Relaxed structures: HfTiN2

In HfTiN2, every Ti atom was replaced by V, Ge or Zr. Each began in the structure of HfTiN2, and the atoms and the lattice relaxed within its symmetry.

HfTiN2 (C2/m), relaxed in r2SCAN (VASP):
{"group": "C2/m", "cell": {"a": 5.38, "b": 9.336, "c": 5.38, "beta": 109.43}, "sites": [["Hf", "2d", 0, 0.5, 0.5], ["Hf", "4g", 0, 0.3319, 0], ["N", "4i", 0.2456, 0, 0.7472], ["N", "8j", 0.2485, 0.1669, 0.2517], ["Ti", "2a", 0, 0, 0], ["Ti", "4h", 0, 0.1626, 0.5]]}

HfTiN2 (C2/m), relaxed in PBE (CP2K):
{"group": "C2/m", "cell": {"a": 5.396, "b": 9.361, "c": 5.395, "beta": 109.43}, "sites": [["Hf", "2d", 0, 0.5, 0.5], ["Hf", "4g", 0, 0.3318, 0], ["N", "4i", 0.2465, 0, 0.7475], ["N", "8j", 0.2488, 0.1669, 0.2513], ["Ti", "2a", 0, 0, 0], ["Ti", "4h", 0, 0.1624, 0.5]]}

HfGeN2 (C2/m), unstable to distortion according to a learned potential, relaxed in PBEsol (VASP):
{"group": "C2/m", "cell": {"a": 5.903, "b": 9.453, "c": 5.618, "beta": 109.06}, "sites": [["Ge", "2a", 0, 0, 0], ["Ge", "4h", 0, 0.169, 0.5], ["Hf", "2d", 0, 0.5, 0.5], ["Hf", "4g", 0, 0.3325, 0], ["N", "4i", 0.182, 0.5, 0.2294], ["N", "8j", 0.2188, 0.3241, 0.7484]]}

HfGeN2 (C2/m), unstable to distortion according to a learned potential, relaxed in PBE (CP2K):
{"group": "C2/m", "cell": {"a": 5.986, "b": 9.595, "c": 5.692, "beta": 109.43}, "sites": [["Ge", "2a", 0, 0, 0], ["Ge", "4h", 0, 0.1704, 0.5], ["Hf", "2d", 0, 0.5, 0.5], ["Hf", "4g", 0, 0.3345, 0], ["N", "4i", 0.1767, 0.5, 0.2293], ["N", "8j", 0.2184, 0.3255, 0.7517]]}

HfZrN2 (C2/m), relaxed in PBE (CP2K):
{"group": "C2/m", "cell": {"a": 5.607, "b": 9.687, "c": 5.59, "beta": 109.4}, "sites": [["Hf", "2d", 0, 0.5, 0.5], ["Hf", "4g", 0, 0.3329, 0], ["N", "4i", 0.2327, 0.5, 0.2443], ["N", "8j", 0.244, 0.3331, 0.7545], ["Zr", "2a", 0, 0, 0], ["Zr", "4h", 0, 0.1655, 0.5]]}

HfZrN2 (C2/m), held on the lattice of HfTiN2, relaxed in r2SCAN (VASP):
{"group": "C2/m", "cell": {"a": 5.38, "b": 9.336, "c": 5.381, "beta": 109.44}, "sites": [["Hf", "2d", 0, 0.5, 0.5], ["Hf", "4g", 0, 0.3323, 0], ["N", "4i", 0.2372, 0.5, 0.2452], ["N", "8j", 0.2455, 0.3332, 0.7528], ["Zr", "2a", 0, 0, 0], ["Zr", "4h", 0, 0.1653, 0.5]]}

HfZrN2 (C2/m), held on the lattice of HfTiN2, relaxed in PBEsol (VASP):
{"group": "C2/m", "cell": {"a": 5.343, "b": 9.279, "c": 5.344, "beta": 109.42}, "sites": [["Hf", "2d", 0, 0.5, 0.5], ["Hf", "4g", 0, 0.3324, 0], ["N", "4i", 0.2395, 0.5, 0.2462], ["N", "8j", 0.2462, 0.3333, 0.7522], ["Zr", "2a", 0, 0, 0], ["Zr", "4h", 0, 0.1656, 0.5]]}

HfZrN2 (C2/m), held on the lattice of HfTiN2, relaxed in PBE (CP2K):
{"group": "C2/m", "cell": {"a": 5.396, "b": 9.361, "c": 5.396, "beta": 109.43}, "sites": [["Hf", "2d", 0, 0.5, 0.5], ["Hf", "4g", 0, 0.3323, 0], ["N", "4i", 0.2349, 0.5, 0.2445], ["N", "8j", 0.2447, 0.3332, 0.7535], ["Zr", "2a", 0, 0, 0], ["Zr", "4h", 0, 0.1652, 0.5]]}
